Relaxed structures: RhPt4

Films of RhPt4 with (10-11) faces were cut to different thicknesses. Each has the bulk's composition, and bare surfaces. Indices refer to the conventional cell of the ordered crystal (R-3m). On the cubic axes of the simpler crystal in which Rh and Pt aren't told apart, (10-11) is of the type {733}. The in-plane lattice was held at the bulk's, and all atoms relaxed.

The (10-11) surface of RhPt4 (R-3m), 4.8 Å film, relaxed in r2SCAN:
10
Lattice="11.4199 0.0013 0 -0.3355 2.7463 0 0 0 17.2702" pbc="T T F"
Pt 6.322 2.166 6.94
Pt 2.007 0.245 7.28
Rh 11.111 1.357 7.567
Pt 8.72 2.459 7.693
Pt 4.502 0.55 7.837
Pt 7.254 0.886 9.433
Pt 2.7 1.723 9.577
Rh 0.645 0.079 9.703
Pt 9.749 1.191 9.99
Pt 5.098 2.016 10.33

The (10-11) surface of RhPt4 (R-3m), 4.8 Å film, relaxed in PBEsol:
10
Lattice="11.3516 0.0007 0 -0.3336 2.7312 0 0 0 17.2702" pbc="T T F"
Pt 2.027 0.248 6.68
Pt 6.49 2.179 7.431
Pt 4.435 0.542 7.461
Rh -0.134 1.37 7.553
Pt 8.929 2.477 8.208
Pt 2.422 1.682 9.062
Rh 0.468 0.057 9.717
Pt 7.251 0.886 9.809
Pt 4.862 1.98 9.839
Pt 9.658 1.18 10.59

The (10-11) surface of RhPt4 (R-3m), 7.1 Å film, relaxed in r2SCAN:
15
Lattice="11.4199 0.0013 0 -0.3355 2.7463 0 0 0 19.6475" pbc="T T F"
Pt 2.102 0.257 6.687
Pt 6.565 2.196 7.073
Rh -0.13 1.378 7.586
Pt 4.556 0.557 7.742
Pt 8.977 2.49 8.187
Pt 2.335 1.679 8.993
Pt 7.049 0.861 9.384
Rh 0.336 0.041 9.824
Pt 4.707 1.969 10.264
Pt 9.421 1.151 10.655
Pt 2.779 0.339 11.46
Pt 7.2 2.273 11.906
Rh 0.466 1.451 12.062
Pt 5.191 0.634 12.575
Pt 9.654 2.573 12.96

The (10-11) surface of RhPt4 (R-3m), 7.1 Å film, relaxed in PBEsol:
15
Lattice="11.3516 0.0007 0 -0.3336 2.7312 0 0 0 19.6475" pbc="T T F"
Pt 2.13 0.26 6.686
Pt 6.564 2.188 7.093
Rh -0.091 1.375 7.588
Pt 4.56 0.557 7.771
Pt 8.96 2.481 8.215
Pt 2.318 1.669 8.983
Pt 7.015 0.857 9.393
Rh 0.334 0.041 9.824
Pt 4.671 1.957 10.255
Pt 9.367 1.144 10.665
Pt 2.725 0.333 11.433
Pt 7.126 2.256 11.876
Rh 0.425 1.438 12.059
Pt 5.122 0.626 12.555
Pt 9.556 2.553 12.962

The (10-11) surface of RhPt4 (R-3m), 9.5 Å film, relaxed in r2SCAN:
20
Lattice="11.4199 0.0013 0 -0.3355 2.7463 0 0 0 22.0249" pbc="T T F"
Pt 2.141 0.261 6.647
Pt 6.626 2.203 7.098
Rh -0.077 1.384 7.552
Pt 4.594 0.561 7.74
Pt 9.062 2.501 8.232
Pt 2.329 1.678 8.939
Pt 7.066 0.863 9.38
Rh 0.325 0.04 9.861
Pt 4.683 1.966 10.279
Pt 9.445 1.154 10.719
Pt 2.647 0.323 11.306
Pt 7.073 2.258 11.746
Rh 0.347 1.436 12.164
Pt 5.026 0.614 12.645
Pt 9.427 2.545 13.086
Pt 2.694 1.723 13.793
Pt 7.497 0.916 14.285
Rh 0.749 0.091 14.473
Pt 5.13 2.02 14.927
Pt 9.951 1.216 15.378

The (10-11) surface of RhPt4 (R-3m), 9.5 Å film, relaxed in PBEsol:
20
Lattice="11.3516 0.0007 0 -0.3336 2.7312 0 0 0 22.0249" pbc="T T F"
Pt 2.153 0.263 6.667
Pt 6.604 2.193 7.111
Rh -0.055 1.379 7.574
Pt 4.587 0.56 7.778
Pt 9.021 2.488 8.255
Pt 2.317 1.669 8.95
Pt 7.028 0.858 9.386
Rh 0.325 0.04 9.865
Pt 4.657 1.955 10.281
Pt 9.388 1.147 10.719
Pt 2.631 0.321 11.306
Pt 7.029 2.245 11.744
Rh 0.343 1.428 12.16
Pt 4.991 0.61 12.638
Pt 9.368 2.53 13.075
Pt 2.665 1.711 13.77
Pt 7.432 0.908 14.247
Rh 0.723 0.088 14.451
Pt 5.082 2.007 14.914
Pt 9.866 1.205 15.357
